Relaxed structures: Hg3ZnTe4

Films of Hg3ZnTe4 with (100) faces were cut to different thicknesses. Each has the bulk's composition, and bare surfaces. The in-plane lattice was held at the bulk's, and all atoms relaxed.

Hg3ZnTe4 (I-42m), relaxed in PBEsol:
{"group": "I-42m", "cell": {"a": 6.395, "c": 12.787}, "sites": [["Hg", "2a", 0, 0, 0], ["Hg", "4d", 0, 0.5, 0.25], ["Te", "8i", 0.2376, 0.2376, 0.6196], ["Zn", "2b", 0, 0, 0.5]]}

The (100) surface of Hg3ZnTe4 (I-42m), 6.4 Å film, relaxed in r2SCAN:
16
Lattice="6.4552 0 0 0 12.8968 0 0 0 19.2364" pbc="T T F"
Te 2.046 1.688 5.952
Te 4.409 11.209 5.952
Zn 3.228 0 7.542
Hg 6.423 1.982 7.484
Hg 0.032 10.914 7.484
Hg 3.228 6.448 9.168
Te 4.486 1.69 9.37
Te 1.97 11.207 9.37
Te 1.258 4.758 9.866
Te 5.197 8.138 9.866
Hg 0 0 10.068
Zn 0 6.448 11.695
Hg 3.195 4.466 11.752
Hg 3.26 8.431 11.752
Te 5.274 4.76 13.285
Te 1.181 8.137 13.285

The (100) surface of Hg3ZnTe4 (I-42m), 6.4 Å film, relaxed in PBEsol:
16
Lattice="6.3946 0 0 0 12.787 0 0 0 19.2364" pbc="T T F"
Te 2.031 1.622 6.089
Te 4.364 11.165 6.089
Hg 6.363 1.954 7.622
Hg 0.032 10.833 7.622
Zn 3.197 0 7.732
Hg 3.197 6.393 9.055
Te 4.432 1.692 9.501
Te 1.963 11.095 9.501
Te 1.235 4.701 9.736
Te 5.16 8.086 9.736
Hg 0 0 10.182
Zn 0 6.393 11.504
Hg 3.166 4.439 11.615
Hg 3.229 8.348 11.615
Te 5.228 4.771 13.147
Te 1.166 8.016 13.147

The (100) surface of Hg3ZnTe4 (I-42m), 9.6 Å film, relaxed in r2SCAN:
24
Lattice="6.4552 0 0 0 12.8968 0 0 0 22.4337" pbc="T T F"
Hg 3.228 6.448 6.098
Te 1.082 0.893 6.671
Te 5.373 12.003 6.671
Zn 3.228 0 8.216
Hg 0.334 2.805 8.635
Hg 6.121 10.092 8.635
Te 1.537 5.142 9.41
Te 4.918 7.754 9.41
Te 4.542 1.682 9.805
Te 1.913 11.215 9.805
Hg 0 0 11.217
Hg 3.228 3.979 11.217
Zn 0 6.448 11.217
Hg 3.228 8.918 11.217
Te 1.913 1.682 12.629
Te 4.542 11.215 12.629
Te 4.918 5.142 13.024
Te 1.537 7.754 13.024
Hg 6.121 2.805 13.799
Hg 0.334 10.092 13.799
Zn 3.228 0 14.218
Te 5.373 0.893 15.763
Te 1.082 12.003 15.763
Hg 3.228 6.448 16.336

The (100) surface of Hg3ZnTe4 (I-42m), 9.6 Å film, relaxed in PBEsol:
24
Lattice="6.3946 0 0 0 12.787 0 0 0 22.4337" pbc="T T F"
Hg 3.197 6.393 6.34
Te 1.078 0.888 6.74
Te 5.316 11.899 6.74
Zn 3.197 0 8.255
Hg 0.334 2.788 8.677
Hg 6.06 9.999 8.677
Te 1.536 5.12 9.419
Te 4.858 7.667 9.419
Te 4.498 1.668 9.845
Te 1.896 11.119 9.845
Hg 0 0 11.217
Hg 3.197 3.928 11.217
Zn 0 6.393 11.217
Hg 3.197 8.859 11.217
Te 1.896 1.668 12.589
Te 4.498 11.119 12.589
Te 4.858 5.12 13.015
Te 1.536 7.667 13.015
Hg 6.06 2.788 13.757
Hg 0.334 9.999 13.757
Zn 3.197 0 14.179
Te 5.316 0.888 15.694
Te 1.078 11.899 15.694
Hg 3.197 6.393 16.094

The (100) surface of Hg3ZnTe4 (I-42m), 12.8 Å film, relaxed in r2SCAN:
32
Lattice="6.4552 0 0 0 12.8968 0 0 0 25.6311" pbc="T T F"
Hg 3.228 6.448 6.178
Te 1.057 0.925 6.593
Te 5.398 11.972 6.593
Zn 3.228 0 8.09
Hg 0.268 2.797 8.577
Hg 6.188 10.099 8.577
Te 1.593 5.024 9.433
Te 4.862 7.873 9.433
Te 4.512 1.615 9.747
Te 1.943 11.281 9.747
Zn 0 6.448 11.021
Hg 0 0 11.137
Hg 2.895 3.513 11.371
Hg 3.56 9.384 11.371
Te 4.906 4.955 12.695
Te 1.549 7.942 12.695
Te 1.678 1.494 12.936
Te 4.777 11.403 12.936
Hg 6.123 2.936 14.26
Hg 0.333 9.961 14.26
Hg 3.228 6.448 14.494
Zn 3.228 0 14.61
Te 1.284 4.833 15.884
Te 5.171 8.064 15.884
Te 4.821 1.425 16.198
Te 1.634 11.472 16.198
Hg 3.495 3.651 17.054
Hg 2.96 9.246 17.054
Zn 0 6.448 17.541
Te 4.285 5.524 19.038
Te 2.17 7.373 19.038
Hg 0 0 19.453

The (100) surface of Hg3ZnTe4 (I-42m), 12.8 Å film, relaxed in PBEsol:
32
Lattice="6.3946 0 0 0 12.787 0 0 0 25.6311" pbc="T T F"
Hg 3.197 6.393 6.431
Te 1.051 0.924 6.668
Te 5.343 11.863 6.668
Zn 3.197 0 8.122
Hg 0.273 2.776 8.636
Hg 6.122 10.011 8.636
Te 1.59 4.999 9.463
Te 4.804 7.788 9.463
Te 4.478 1.585 9.789
Te 1.917 11.202 9.789
Zn 0 6.393 11.056
Hg 0 0 11.195
Hg 2.911 3.47 11.348
Hg 3.483 9.317 11.348
Te 4.873 4.9 12.705
Te 1.522 7.887 12.705
Te 1.675 1.494 12.926
Te 4.719 11.293 12.926
Hg 6.109 2.924 14.283
Hg 0.286 9.863 14.283
Hg 3.197 6.393 14.436
Zn 3.197 0 14.575
Te 1.281 4.809 15.842
Te 5.114 7.978 15.842
Te 4.788 1.395 16.168
Te 1.607 11.392 16.168
Hg 3.47 3.618 16.995
Hg 2.925 9.169 16.995
Zn 0 6.393 17.509
Te 4.249 5.47 18.963
Te 2.146 7.317 18.963
Hg 0 0 19.2

The (100) surface of Hg3ZnTe4 (I-42m), 16.0 Å film, relaxed in r2SCAN:
40
Lattice="6.4552 0 0 0 12.8968 0 0 0 28.8284" pbc="T T F"
Hg 3.228 6.448 6.136
Te 1.061 0.921 6.578
Te 5.394 11.976 6.578
Zn 3.228 0 8.077
Hg 0.285 2.787 8.579
Hg 6.17 10.109 8.579
Te 1.612 5.026 9.4
Te 4.843 7.871 9.4
Te 4.535 1.59 9.748
Te 1.92 11.307 9.748
Zn 0 6.448 10.974
Hg 0 0 11.216
Hg 2.991 3.545 11.314
Hg 3.464 9.352 11.314
Te 4.964 4.987 12.686
Te 1.491 7.91 12.686
Te 1.686 1.584 12.909
Te 4.769 11.313 12.909
Zn 3.228 0 14.414
Hg 0 3.279 14.414
Hg 3.228 6.448 14.414
Hg 0 9.618 14.414
Te 4.769 1.584 15.92
Te 1.686 11.313 15.92
Te 1.491 4.987 16.142
Te 4.964 7.91 16.142
Hg 3.464 3.545 17.514
Hg 2.991 9.352 17.514
Hg 0 0 17.613
Zn 0 6.448 17.855
Te 1.92 1.59 19.08
Te 4.535 11.307 19.08
Te 4.843 5.026 19.429
Te 1.612 7.871 19.429
Hg 6.17 2.787 20.249
Hg 0.285 10.109 20.249
Zn 3.228 0 20.751
Te 5.394 0.921 22.25
Te 1.061 11.976 22.25
Hg 3.228 6.448 22.693

The (100) surface of Hg3ZnTe4 (I-42m), 16.0 Å film, relaxed in PBEsol:
40
Lattice="6.3946 0 0 0 12.787 0 0 0 28.8284" pbc="T T F"
Hg 3.197 6.393 6.428
Te 1.056 0.918 6.656
Te 5.338 11.869 6.656
Zn 3.197 0 8.123
Hg 0.293 2.759 8.643
Hg 6.102 10.028 8.643
Te 1.613 4.992 9.444
Te 4.781 7.795 9.444
Te 4.499 1.564 9.802
Te 1.895 11.223 9.802
Zn 0 6.393 11.005
Hg 0 0 11.269
Hg 2.988 3.495 11.328
Hg 3.407 9.292 11.328
Te 4.917 4.948 12.705
Te 1.477 7.839 12.705
Te 1.671 1.578 12.923
Te 4.724 11.209 12.923
Zn 3.197 0 14.414
Hg 0 3.262 14.414
Hg 3.197 6.393 14.414
Hg 0 9.525 14.414
Te 4.724 1.578 15.906
Te 1.671 11.209 15.906
Te 1.477 4.948 16.124
Te 4.917 7.839 16.124
Hg 3.407 3.495 17.501
Hg 2.988 9.292 17.501
Hg 0 0 17.559
Zn 0 6.393 17.823
Te 1.895 1.564 19.026
Te 4.499 11.223 19.026
Te 4.781 4.992 19.385
Te 1.613 7.795 19.385
Hg 6.102 2.759 20.185
Hg 0.293 10.028 20.185
Zn 3.197 0 20.705
Te 5.338 0.918 22.172
Te 1.056 11.869 22.172
Hg 3.197 6.393 22.4
